Relaxed structures: Si3As3N

Films of Si3As3N with (0001) faces were cut to different thicknesses. Each has the bulk's composition, and bare surfaces. Indices refer to the conventional cell of the ordered crystal (P63/m). The in-plane lattice was held at the bulk's, and all atoms relaxed.

Si3As3N (P63/m), relaxed in PBEsol:
{"group": "P6_3/m", "cell": {"a": 9.215, "c": 3.832}, "sites": [["As", "6h", 0.0338, 0.3043, 0.25], ["N", "2d", "1/3", "2/3", 0.75], ["Si", "6h", 0.1884, 0.4517, 0.75]]}

The (0001) surface of Si3As3N (P63/m), 3.8 Å film, relaxed in r2SCAN:
14
Lattice="9.2546 0 0 -4.6273 8.0148 0 0 0 14.9151" pbc="T T F"
As 1.216 3.322 6.084
As -2.358 5.301 6.084
As 1.143 7.407 6.084
N 4.627 2.672 6.795
Si -0.787 3.948 7.348
Si 1.602 5.359 7.348
Si -0.815 6.723 7.348
Si 5.442 1.292 7.567
Si 3.025 2.656 7.567
Si 5.415 4.067 7.567
N 0 5.343 8.12
As 3.485 0.608 8.831
As 6.986 2.714 8.831
As 3.412 4.693 8.831

The (0001) surface of Si3As3N (P63/m), 3.8 Å film, relaxed in PBEsol:
14
Lattice="9.2151 0 0 -4.6075 7.9805 0 0 0 14.9151" pbc="T T F"
As 1.201 3.304 6.075
As -2.347 5.288 6.075
As 1.146 7.369 6.075
N 4.608 2.66 6.772
Si -0.792 3.929 7.351
Si 1.601 5.331 7.351
Si -0.809 6.702 7.351
Si 5.417 1.279 7.564
Si 3.007 2.65 7.564
Si 5.399 4.052 7.564
N 0 5.32 8.143
As 3.462 0.612 8.84
As 6.954 2.692 8.84
As 3.407 4.677 8.84

The (0001) surface of Si3As3N (P63/m), 5.7 Å film, relaxed in r2SCAN:
21
Lattice="9.2546 0 0 -4.6273 8.0148 0 0 0 16.8301" pbc="T T F"
As 1.849 3.269 6.249
As -2.72 4.779 6.249
As 0.872 7.981 6.249
Si -0.579 3.719 6.889
Si 1.696 5.654 6.889
Si -1.117 6.657 6.889
N 0 5.343 7.14
As 2.196 0.002 8.415
Si 5.727 1.247 8.415
As 8.155 1.901 8.415
Si 2.844 2.431 8.415
N 4.627 2.672 8.415
Si 5.311 4.336 8.415
As 3.531 6.112 8.415
N 0 5.343 9.69
Si -0.579 3.719 9.941
Si 1.696 5.654 9.941
Si -1.117 6.657 9.941
As 1.849 3.269 10.581
As -2.72 4.779 10.581
As 0.872 7.981 10.581

The (0001) surface of Si3As3N (P63/m), 5.7 Å film, relaxed in PBEsol:
21
Lattice="9.2151 0 0 -4.6075 7.9805 0 0 0 16.8301" pbc="T T F"
As 1.849 3.261 6.254
As -2.708 4.749 6.254
As 0.859 7.951 6.254
Si -0.571 3.686 6.907
Si 1.701 5.643 6.907
Si -1.13 6.632 6.907
N 0 5.32 7.153
As 2.141 0.025 8.415
Si 5.687 1.217 8.415
As 8.123 1.841 8.415
Si 2.818 2.447 8.415
N 4.608 2.66 8.415
Si 5.317 4.316 8.415
As 3.559 6.114 8.415
N 0 5.32 9.677
Si -0.571 3.686 9.923
Si 1.701 5.643 9.923
Si -1.13 6.632 9.923
As 1.849 3.261 10.577
As -2.708 4.749 10.577
As 0.859 7.951 10.577

The (0001) surface of Si3As3N (P63/m), 7.7 Å film, relaxed in r2SCAN:
28
Lattice="9.2546 0 0 -4.6273 8.0148 0 0 0 18.7452" pbc="T T F"
As 1.649 3.284 6.149
As -2.608 4.944 6.149
As 0.958 7.801 6.149
Si -0.635 3.843 7.047
Si 1.616 5.543 7.047
Si -0.981 6.643 7.047
N 0 5.343 7.657
N 4.627 2.672 8.142
Si 5.793 1.293 8.177
Si 2.851 2.352 8.177
Si 5.239 4.37 8.177
As -1.234 2.19 8.559
As 3.348 5.851 8.559
As -2.114 7.988 8.559
As 6.741 0.027 10.187
As 1.28 2.163 10.187
As 5.861 5.825 10.187
Si -0.612 3.645 10.569
N 0 5.343 10.603
Si 1.777 5.663 10.569
Si -1.165 6.722 10.569
N 4.627 2.672 11.088
Si 5.609 1.372 11.698
Si 3.011 2.471 11.698
Si 5.262 4.171 11.698
As 3.669 0.214 12.597
As 7.235 3.07 12.597
As 2.978 4.73 12.597

The (0001) surface of Si3As3N (P63/m), 7.7 Å film, relaxed in PBEsol:
28
Lattice="9.2151 0 0 -4.6075 7.9805 0 0 0 18.7452" pbc="T T F"
As 1.629 3.296 6.153
As -2.567 4.922 6.153
As 0.939 7.743 6.153
Si -0.622 3.82 7.101
Si 1.61 5.532 7.101
Si -0.989 6.609 7.101
N 0 5.32 7.753
N 4.608 2.66 8.101
Si 5.708 1.235 8.169
Si 2.824 2.42 8.169
Si 5.291 4.325 8.169
As 2.503 0.028 8.607
As 7.939 2.154 8.607
As 3.38 5.799 8.607
As 1.227 2.182 10.138
As -3.331 5.827 10.138
As 2.104 7.952 10.138
Si -0.684 3.655 10.577
N 0 5.32 10.644
Si 1.784 5.561 10.577
Si -1.1 6.745 10.577
N 4.608 2.66 10.992
Si 5.596 1.372 11.645
Si 2.997 2.448 11.645
Si 5.229 4.161 11.645
As 3.669 0.238 12.593
As 7.175 3.058 12.593
As 2.979 4.684 12.593

The (0001) surface of Si3As3N (P63/m), 9.6 Å film, relaxed in r2SCAN:
35
Lattice="9.2546 0 0 -4.6273 8.0148 0 0 0 20.6603" pbc="T T F"
As 1.747 3.304 6.267
As -2.64 4.85 6.267
As 0.893 7.876 6.267
Si -0.581 3.773 7.065
Si 1.651 5.625 7.065
Si -1.069 6.632 7.065
N 0 5.343 7.547
N 4.627 2.672 8.169
Si 5.836 1.371 8.267
Si 2.897 2.275 8.267
Si 5.149 4.368 8.267
As -1.069 2.037 8.564
As 3.397 6.071 8.564
As -2.329 7.922 8.564
As 5.759 0.115 10.33
As 1.847 2.97 10.33
Si -0.917 3.753 10.33
As 6.276 4.931 10.33
N 0 5.343 10.33
Si 1.835 5.344 10.33
Si -0.919 6.932 10.33
As -1.069 2.037 12.097
As 3.397 6.071 12.097
As -2.329 7.922 12.097
Si 5.836 1.371 12.393
Si 2.897 2.275 12.393
Si 5.149 4.368 12.393
N 4.627 2.672 12.492
N 0 5.343 13.113
Si -0.581 3.773 13.595
Si 1.651 5.625 13.595
Si -1.069 6.632 13.595
As 1.747 3.304 14.393
As -2.64 4.85 14.393
As 0.893 7.876 14.393

The (0001) surface of Si3As3N (P63/m), 9.6 Å film, relaxed in PBEsol:
35
Lattice="9.2151 0 0 -4.6075 7.9805 0 0 0 20.6603" pbc="T T F"
As 1.749 3.303 6.281
As -2.621 4.815 6.281
As 0.873 7.843 6.281
Si -0.571 3.741 7.1
Si 1.653 5.616 7.1
Si -1.083 6.604 7.1
N 0 5.32 7.594
N 4.608 2.66 8.19
Si 5.807 1.344 8.271
Si 2.868 2.279 8.271
Si 5.147 4.357 8.271
As -1.049 1.977 8.583
As 3.42 6.083 8.583
As -2.37 7.9 8.583
As 5.733 0.076 10.33
As 1.807 2.978 10.33
Si -0.874 3.712 10.33
As 6.283 4.927 10.33
N 0 5.32 10.33
Si 1.83 5.367 10.33
Si -0.956 6.881 10.33
As -1.049 1.977 12.078
As 3.42 6.083 12.078
As -2.37 7.9 12.078
Si 5.807 1.344 12.389
Si 2.868 2.279 12.389
Si 5.147 4.357 12.389
N 4.608 2.66 12.47
N 0 5.32 13.067
Si -0.571 3.741 13.56
Si 1.653 5.616 13.56
Si -1.083 6.604 13.56
As 1.749 3.303 14.379
As -2.621 4.815 14.379
As 0.873 7.843 14.379
